Relaxed structures: Ta2W2SSe7

In Ta2W2SSe7, one W atom in 8 (next to 2 S and 4 Se) was replaced by Sc or In. All runs used one cell of 48 atoms, in which the atoms and the lattice relaxed.

Sc substituting for W (next to 2 S and 4 Se) in Ta2W2SSe7 (Pm), 1 in 8, relaxed in r2SCAN+rVV10:
48
Lattice="-5.8629 -6.7859 -0.008 -5.8629 6.7859 -0.008 5.8463 0 -12.9014" pbc="T T T"
Se -4.899 -1.696 -11.401
Se 0.968 -1.696 -11.391
Se -4.897 1.703 -11.396
Se 0.966 1.69 -11.388
Se -1.935 -3.392 -11.323
Se -1.935 -0.001 -11.323
Se 3.922 0.005 -11.313
Se -1.94 3.388 -11.321
W -0.927 -5.091 -9.701
Ta -3.972 -3.397 -9.712
W -0.92 -1.696 -9.7
Ta -3.972 0.004 -9.712
Ta 1.893 -0.005 -9.692
W -0.927 1.698 -9.701
Ta -3.97 3.398 -9.7
W -0.933 5.089 -9.707
Se -1.943 -3.392 -8.084
Se -7.801 0 -8.087
Se -1.943 -0.001 -8.084
Se -1.938 3.393 -8.079
Se -4.906 -1.696 -8.027
Se 0.959 -1.696 -8
Se -4.903 1.696 -8.018
Se 0.96 1.697 -8.01
Se -3.985 -3.342 -4.936
Se -3.985 -0.051 -4.936
Se -3.88 3.299 -4.854
Se -6.891 -1.696 -4.839
Se -1.044 -1.696 -4.812
Se 1.983 0.094 -4.846
Se -0.911 1.619 -4.84
Se -6.774 1.774 -4.848
W -4.806 -4.971 -3.199
Ta -2.132 -3.373 -3.179
W -4.912 -1.696 -3.212
Ta -2.132 -0.02 -3.179
Ta -7.781 0.108 -3.2
W -4.806 1.578 -3.199
Ta -1.918 3.285 -3.192
Sc -4.879 5.089 -3.074
S -4.009 -3.33 -1.658
S -4.009 -0.063 -1.658
S -9.717 0.171 -1.684
S -3.855 3.222 -1.676
Se -6.894 -1.696 -1.561
Se -1.122 -1.696 -1.485
Se -0.899 1.612 -1.537
Se -6.762 1.781 -1.545

Sc substituting for W (next to 2 S and 4 Se) in Ta2W2SSe7 (Pm), 1 in 8, relaxed in rVV10:
48
Lattice="-5.9471 -6.876 -0.0098 -5.9471 6.876 -0.0098 5.9263 0 -12.931" pbc="T T T"
Se -4.971 -1.719 -11.455
Se -1.963 -3.438 -11.388
Se 0.979 -1.719 -11.441
Se -1.963 0 -11.388
Se 3.977 0.004 -11.374
Se -4.969 1.725 -11.449
Se 0.978 1.713 -11.439
Se -1.97 3.434 -11.383
W -0.956 -5.157 -9.726
Ta -4.016 -3.441 -9.739
W -0.951 -1.719 -9.725
Ta -4.016 0.003 -9.739
Ta 1.931 -0.004 -9.716
W -0.956 1.719 -9.726
Ta -4.016 3.442 -9.726
W -0.96 5.157 -9.733
Se -1.973 -3.437 -8.071
Se -7.915 0 -8.077
Se -1.973 -0.001 -8.071
Se -1.968 3.438 -8.067
Se -4.979 -1.719 -8.029
Se 0.969 -1.719 -7.999
Se -4.976 1.717 -8.02
Se 0.971 1.721 -8.01
Se -4.04 -3.39 -4.975
Se -4.04 -0.048 -4.975
Se -6.989 -1.719 -4.876
Se 2.005 0.083 -4.879
Se -0.929 1.644 -4.876
Se -6.876 1.794 -4.885
Se -3.942 3.355 -4.889
Se -1.05 -1.719 -4.841
W -4.877 -5.044 -3.206
Ta -2.16 -3.42 -3.184
W -4.981 -1.719 -3.218
Ta -2.16 -0.018 -3.184
Ta -7.901 0.106 -3.207
W -4.877 1.606 -3.206
Ta -1.954 3.332 -3.197
Sc -4.952 5.157 -3.063
S -9.86 0.164 -1.674
S -3.913 3.274 -1.664
S -4.066 -3.378 -1.645
S -4.066 -0.06 -1.645
Se -6.993 -1.719 -1.539
Se -1.138 -1.719 -1.46
Se -0.917 1.635 -1.513
Se -6.864 1.803 -1.523

In substituting for W (next to 2 S and 4 Se) in Ta2W2SSe7 (Pm), 1 in 8, relaxed in r2SCAN+rVV10:
48
Lattice="-5.8651 -6.797 -0.0094 -5.8651 6.797 -0.0094 5.8453 0 -12.9162" pbc="T T T"
Se -4.901 -1.699 -11.419
Se 0.966 -1.699 -11.396
Se -4.9 1.705 -11.407
Se 0.965 1.694 -11.398
Se -1.935 -3.398 -11.336
Se -1.935 -0.001 -11.336
Se 3.922 0.005 -11.325
Se -1.943 3.394 -11.334
W -0.931 -5.098 -9.715
Ta -3.972 -3.399 -9.727
W -0.928 -1.699 -9.711
Ta -3.972 0.001 -9.727
Ta 1.894 -0.002 -9.703
W -0.931 1.7 -9.715
Ta -3.971 3.401 -9.712
W -0.933 5.098 -9.723
Se -1.946 -3.4 -8.096
Se -7.804 -0.001 -8.103
Se -1.946 0.001 -8.096
Se -1.938 3.4 -8.094
Se -4.91 -1.699 -8.043
Se 0.957 -1.699 -8.014
Se -4.907 1.696 -8.036
Se 0.958 1.703 -8.026
Se -3.996 -3.34 -4.935
Se -1.11 -1.699 -4.868
Se -3.996 -0.058 -4.935
Se 2.016 0.166 -4.886
Se -3.849 3.233 -4.895
Se -6.909 -1.699 -4.84
Se -0.904 1.625 -4.834
Se -6.769 1.774 -4.844
W -4.819 -4.96 -3.194
Ta -2.128 -3.389 -3.188
W -4.922 -1.699 -3.213
Ta -2.128 -0.009 -3.188
Ta -7.8 0.101 -3.194
W -4.819 1.562 -3.194
Ta -1.935 3.298 -3.185
In -4.887 5.098 -3.129
S -4.004 -3.324 -1.663
S -4.004 -0.075 -1.663
S -9.699 0.219 -1.652
Se -6.905 -1.699 -1.553
S -3.834 3.18 -1.642
Se -1.148 -1.699 -1.47
Se -0.889 1.611 -1.538
Se -6.754 1.788 -1.547

In substituting for W (next to 2 S and 4 Se) in Ta2W2SSe7 (Pm), 1 in 8, relaxed in rVV10:
48
Lattice="-5.9514 -6.8967 -0.0121 -5.9514 6.8967 -0.0121 5.9255 0 -12.9415" pbc="T T T"
Se -4.977 -1.724 -11.47
Se -4.976 1.731 -11.455
Se -1.966 -3.448 -11.395
Se 0.976 -1.724 -11.441
Se -1.966 -0.001 -11.395
Se 3.976 0.005 -11.379
Se 0.976 1.718 -11.443
Se -1.975 3.443 -11.392
Ta -4.021 -3.449 -9.751
Ta -4.021 0.001 -9.751
W -0.962 -5.172 -9.736
W -0.96 -1.724 -9.731
Ta 1.931 -0.003 -9.722
W -0.962 1.724 -9.736
Ta -4.021 3.451 -9.734
W -0.964 5.172 -9.746
Se -1.979 -3.45 -8.081
Se -7.922 -0.002 -8.091
Se -1.979 0.001 -8.081
Se -1.971 3.45 -8.079
Se -4.987 -1.724 -8.045
Se 0.966 -1.724 -8.008
Se -4.985 1.72 -8.035
Se 0.967 1.729 -8.023
Se -4.059 -3.388 -4.975
Se -4.059 -0.06 -4.975
Se -7.018 -1.724 -4.874
Se -1.138 -1.724 -4.91
Se 2.049 0.179 -4.925
Se -0.918 1.648 -4.866
Se -6.87 1.8 -4.879
Se -3.903 3.27 -4.937
W -4.89 -5.03 -3.197
Ta -2.162 -3.442 -3.197
W -4.998 -1.724 -3.22
Ta -2.162 -0.006 -3.197
Ta -7.921 0.103 -3.199
W -4.89 1.581 -3.197
Ta -1.97 3.345 -3.187
In -4.956 5.172 -3.141
S -4.064 -3.368 -1.65
S -4.064 -0.081 -1.65
S -9.838 0.238 -1.636
S -3.886 3.21 -1.624
Se -7.014 -1.724 -1.531
Se -0.903 1.632 -1.514
Se -6.855 1.817 -1.526
Se -1.169 -1.724 -1.449
